Relaxed structures: GeSi7

One point defect at a time was put into GeSi7: Si vacancy (site 3 of 7); Ge-on-Si antisite (site 3 of 7). The perfect cell has 32 atoms. Its lattice was held, and the atoms relaxed.

A neutral Si vacancy (site 3 of 7) in GeSi7 (P1), 32-atom cell, relaxed in PBEsol (Quantum ESPRESSO):
31
Lattice="-6.3933 -5.7911 0.001 -5.2328 1.9337 -6.5737 1.17 -7.7287 -6.5776" pbc="T T T"
Si -5.979 -7.703 -12.04
Si -9.87 -9.647 -11.832
Si -9.151 -7.753 -10.592
Si -2.938 -5.814 -10.621
Ge -6.55 -9.352 -9.17
Ge -6.505 -6.097 -9.172
Si -4.149 -9.612 -8.59
Si -4.129 -5.813 -8.581
Si -4.005 -1.936 -8.564
Si -3.505 -7.716 -7.331
Si -9.913 -5.801 -7.291
Si -3.533 -3.883 -7.323
Si -7.585 -9.646 -6.961
Si -7.565 -5.826 -6.955
Si -1.193 -7.752 -6.834
Si -7.619 -1.863 -6.833
Si -6.985 -7.746 -5.687
Si -0.594 -5.761 -5.684
Si -7.025 -3.865 -5.713
Si -4.702 -3.861 -5.273
Si -4.769 -0.001 -5.255
Si -4.624 -7.765 -5.25
Si -4.084 -5.799 -4.053
Si -4.12 -1.923 -4.044
Si -8.18 -3.793 -3.654
Si -1.788 -1.926 -3.659
Si -1.761 -5.868 -3.634
Ge -7.58 -5.769 -2.362
Ge -1.174 -3.866 -2.37
Si -5.212 -5.799 -1.974
Si -4.705 -3.833 -0.771

A neutral Ge-on-Si antisite (site 3 of 7) in GeSi7 (P1), 32-atom cell, relaxed in PBEsol (Quantum ESPRESSO):
32
Lattice="-6.3933 -5.7911 0.001 -5.2328 1.9337 -6.5737 1.17 -7.7287 -6.5776" pbc="T T T"
Ge -5.808 -7.726 -12.33
Si -9.884 -9.655 -11.917
Si -9.308 -7.724 -10.688
Si -2.896 -5.791 -10.692
Si -7.002 -7.723 -10.273
Ge -6.384 -9.657 -9.032
Ge -6.391 -5.787 -9.037
Si -4.023 -9.655 -8.625
Si -4.032 -5.792 -8.628
Si -4.037 -1.933 -8.619
Si -3.484 -7.721 -7.392
Si -9.869 -5.791 -7.39
Si -3.479 -3.865 -7.388
Si -7.563 -9.654 -6.954
Si -1.175 -7.699 -6.981
Si -7.561 -5.793 -6.956
Si -7.579 -1.956 -6.977
Si -6.971 -7.725 -5.752
Si -0.576 -5.792 -5.755
Si -6.975 -3.864 -5.754
Si -4.653 -7.725 -5.342
Si -4.657 -3.861 -5.344
Si -4.624 0.002 -5.335
Si -4.073 -5.793 -4.119
Si -4.066 -1.935 -4.117
Si -1.757 -5.797 -3.735
Si -8.146 -3.85 -3.728
Si -1.754 -1.935 -3.728
Ge -7.557 -5.789 -2.475
Ge -1.16 -3.87 -2.472
Si -5.2 -5.795 -2.05
Si -4.654 -3.865 -0.816
